Computed properties of KSrFe4As4 (C2/m)

The starting structure is that of KFe2As2 (I4/mmm), with 1/2 of the K replaced by Sr in one ordered arrangement.

We optimised the atoms and lattice with plane-wave PBEsol in GPAW, keeping the symmetry. For comparison we relaxed it with the machine-learned potential SevenNet-0 and LAK (VASP).

Computing times, on virtual CPUs of a shared server
Method | k-points | One run
PBEsol (GPAW) | 8×4×8 | 3.1 min on 8 CPUs
LAK (VASP) | 8×4×8 | not given
SevenNet-0 | n/a | under 1 s on 1 CPU
One run is the wall time to compute the 10-atom cell from scratch, at fixed geometry with those k-points, plus any analysis of its bands, orbitals and charges, which differs between methods.

The density of states is a broadened average over interpolated bands, and can be 20% or more from the value at the Fermi level itself. The properties listed below are for a state with no moment on Fe. The k-mesh alone can make changes of about 3% in the density of states, so its trend here is hardly resolved.

Formation energy (eV/atom): PBEsol gives −0.424, SevenNet-0 gives −0.445
Volume per atom (Å³): PBEsol gives 18.08, SevenNet-0 gives 19.12, LAK gives 19.27
Bulk modulus (GPa): SevenNet-0 gives 55
Density of states at E_F (states/eV per atom): PBEsol gives 0.81, LAK gives 0.75

It has no band gap in PBEsol, and the states at the Fermi level are mainly Fe d.

At 0 K, SevenNet-0 finds no imaginary vibration in a supercell of 40 atoms.

data_KSrFe4As4
_symmetry_space_group_name_H-M 'C2/m'
_symmetry_Int_Tables_number 12
_cell_length_a 12.849
_cell_length_b 3.845
_cell_length_c 7.666
_cell_angle_alpha 90
_cell_angle_beta 107.33
_cell_angle_gamma 90
loop_
_atom_site_label
_atom_site_fract_x
_atom_site_fract_y
_atom_site_fract_z
K1 0 0 0
Fe1 0.2482 0 0.3759
Fe2 0.7491 0 0.1263
As1 0.3512 0 0.1777
As2 0.6455 0 0.325
Sr1 0 0 0.5